Relaxed structures: Cs2SnBr3I3

In Cs2SnBr3I3, every Cs atom was replaced by Na, K or Rb. Each began in the structure of Cs2SnBr3I3, and the atoms and the lattice relaxed within its symmetry.

Na2SnBr3I3 (Fmm2), unstable to distortion according to a learned potential, relaxed in PBE (GPAW):
{"group": "Fmm2", "cell": {"a": 10.85, "b": 12.023, "c": 12.74}, "sites": [["Br", "4a", 0, 0, 0.7594], ["Br", "8c", 0, 0.2271, 0.9597], ["I", "4a", 0, 0, 0.1859], ["I", "8d", 0.2308, 0, 0.4616], ["Na", "8b", 0.25, 0.25, 0.3742], ["Sn", "4a", 0, 0, 0.9638]]}

K2SnBr3I3 (Fmm2), unstable to distortion according to a learned potential, relaxed in PBE (GPAW) (doubtful):
{"group": "Fmm2", "cell": {"a": 10.959, "b": 11.65, "c": 11.425}, "sites": [["Br", "4a", 0, 0, 0.2371], ["Br", "8d", 0.2419, 0, 0.0047], ["I", "4a", 0, 0, 0.7521], ["I", "8c", 0, 0.2478, 0.0026], ["K", "8b", 0.25, 0.25, 0.2458], ["Sn", "4a", 0, 0, 0.0046]]}

Rb2SnBr3I3 (Fmm2), unstable to distortion according to a learned potential, relaxed in PBE (GPAW) (doubtful):
{"group": "Fmm2", "cell": {"a": 11.282, "b": 11.607, "c": 11.568}, "sites": [["Br", "4a", 0, 0, 0.7664], ["Br", "8d", 0.236, 0, 0.9961], ["I", "4a", 0, 0, 0.2465], ["I", "8c", 0, 0.2487, 0.9982], ["Rb", "8b", 0.25, 0.25, 0.2511], ["Sn", "4a", 0, 0, 0.9964]]}

Rb2SnBr3I3 (Fmm2), held on the lattice of Cs2SnBr3I3, relaxed in PBE (GPAW) (doubtful):
{"group": "Fmm2", "cell": {"a": 11.609, "b": 11.705, "c": 11.77}, "sites": [["Br", "4a", 0, 0, 0.2305], ["Br", "8c", 0, 0.2286, 0.0048], ["I", "4a", 0, 0, 0.7574], ["I", "8d", 0.2489, 0, 0.0025], ["Rb", "8b", 0.25, 0.25, 0.2466], ["Sn", "4a", 0, 0, 0.0042]]}
